Trigonal Rb2NaV3F12 from first principles

The starting structure is that of Cs2LiV3F12 (R-3m), with Li replaced by Na, and Cs replaced by Rb.

VASP relaxed the atoms and the lattice in PBE+U, with PBE PAW potentials (F, Na_pv, V_pv, Rb_sv), a 520 eV cutoff, Gaussian smearing of 0.05 eV, U = 3.25 eV on V d and 4×4×4 k-points along the computed cell's own vectors. r2SCAN was run once at that geometry, with no U, from the same starting spins. The spins are collinear and spin–orbit coupling is left out, so no moment has an orbital part. An atom's moment is the part within a sphere round it, so the atoms' moments needn't add up to the cell's. In a test, such moments on V to Ni lay typically 0.2 to 0.4 μB from measured ordered moments. In a test, a search of spin orders like the one below ended with antiparallel spins for three in four known antiferromagnets, and with parallel ones for seven in eight ferromagnets.

Computing times, on virtual CPUs of a shared Intel Xeon server
Method | k-points | Work | Runs | Total CPU time
PBE+U (VASP) | 4×4×4 | 1 cell of 18 atoms, relaxed | 3 | 98 min
r2SCAN (VASP) | 4×4×4 | 1 cell of 18 atoms, fixed geometry | 1 | 78 min
A total includes any relaxation, mostly from another method's geometry, and further runs for band edges, spin states, other properties or references, whose cells and meshes can differ.

The PBE+U formation energy is against the pure elements, each relaxed by the same method but with no U on V. It includes the fitted corrections of Wang et al. (2021) that the Materials Project uses: −0.462 eV for each F and −1.700 eV for each V. In a test on known compounds, such values lay typically 0.05 eV per atom from measured enthalpies, and over 0.18 in one case of ten. It doesn't show whether the crystal is stable against other compounds.

Property | Method and value
Net spin moment of the 18-atom cell | PBE+U gives 6.00 μB, r2SCAN gives 6.00 μB
Formation energy | PBE+U gives −3.221 eV/atom
Volume | PBE+U gives 16.94 Å³ per atom

In PBE+U the state given has parallel spins, and a gap at the computed k-points. Its spins started with sizes of 3 μB on V. The crystal was first relaxed from a start with parallel spins, and one other pattern of signs was then tried at that geometry. The first state is the one given. The other had antiparallel spins that don't cancel, with a net moment of 2.00 μB for this cell, and lay 5 meV per atom of V above it. So small a difference leaves the true order open. The relaxation kept the symmetry of the atoms and their starting spins. Any distortions of under 0.02 Å were then averaged out.

The crystal is trigonal, R-3m (No. 166, hexagonal axes), with a = 7.620 Å, c = 18.196 Å. These and the sites are of the conventional cell, and the computed one has 18 atoms.

Element | Site | Position | Spin moment in PBE+U (μB) | Spin moment in r2SCAN (μB)
F | 18h | 0.1289, 0.2577, 0.1706 | 0.00 | 0.00
F | 18h | 0.3198, 0.1599, 0.0611 | 0.00 | 0.00
Na | 3a | 0, 0, 0 | 0.00 | 0.00
V | 9d | 0, 1/2, 1/2 | 1.90 | 1.89
Rb | 6c | 0, 0, 0.3705 | 0.00 | 0.00